Crystal record: Mn2CoNiGe2 (P-6m2)

The starting structure is that of MnNiGe (P6_3/mmc), with half of the Ni replaced by Co in one ordered arrangement.

We optimised the atoms and lattice with plane-wave PBEsol in GPAW, keeping the symmetry. We then ran r2SCAN (VASP) on the result. For comparison we relaxed it with the machine-learned potential MACE-MPA-0.

Computing times, on virtual CPUs of a shared server
Method | k-points | One run
PBEsol (GPAW) | 10×10×7 | 1.9 min on 6 CPUs
r2SCAN (VASP) | 10×10×7 | not given
MACE-MPA-0 | n/a | under 1 s on 1 CPU
One run is the wall time to compute the 6-atom cell from scratch, at fixed geometry with those k-points, plus any analysis of its bands, orbitals and charges, which differs between methods.

The density of states is a broadened average over interpolated bands, and can be 20% or more from the value at the Fermi level itself. The formation energy's elemental references include antiferromagnetic fcc Mn. Bulk Mn2CoNiGe2 was computed with parallel spins. At its relaxed geometry under PBEsol, one antiparallel start ends about 140 meV per magnetic atom higher, and no other order was tried.

Hexagonal, P-6m2 (No. 187), with a = 4.026 Å, c = 5.094 Å
Mn 2i (2/3, 1/3, 0.249)
Co 1c (1/3, 2/3, 0)
Ni 1b (0, 0, 1/2)
Ge 1d (1/3, 2/3, 1/2), 1a (0, 0, 0)

At 0 K, MACE-MPA-0 finds no imaginary vibration in a supercell of 48 atoms.

Property | Method and value
Formation energy (eV/atom) | PBEsol gives −0.231, MACE-MPA-0 gives −0.237
Spin moment per atom (μB) | PBEsol gives 0.91, r2SCAN gives 1.28
Volume per atom (Å³) | PBEsol gives 11.92, MACE-MPA-0 gives 12.79
Bulk modulus (GPa) | MACE-MPA-0 gives 134
Density of states at E_F (states/eV per atom) | PBEsol gives 0.77, r2SCAN gives 0.53

It has no band gap in PBEsol, and the states at the Fermi level are mainly Mn d and Co d.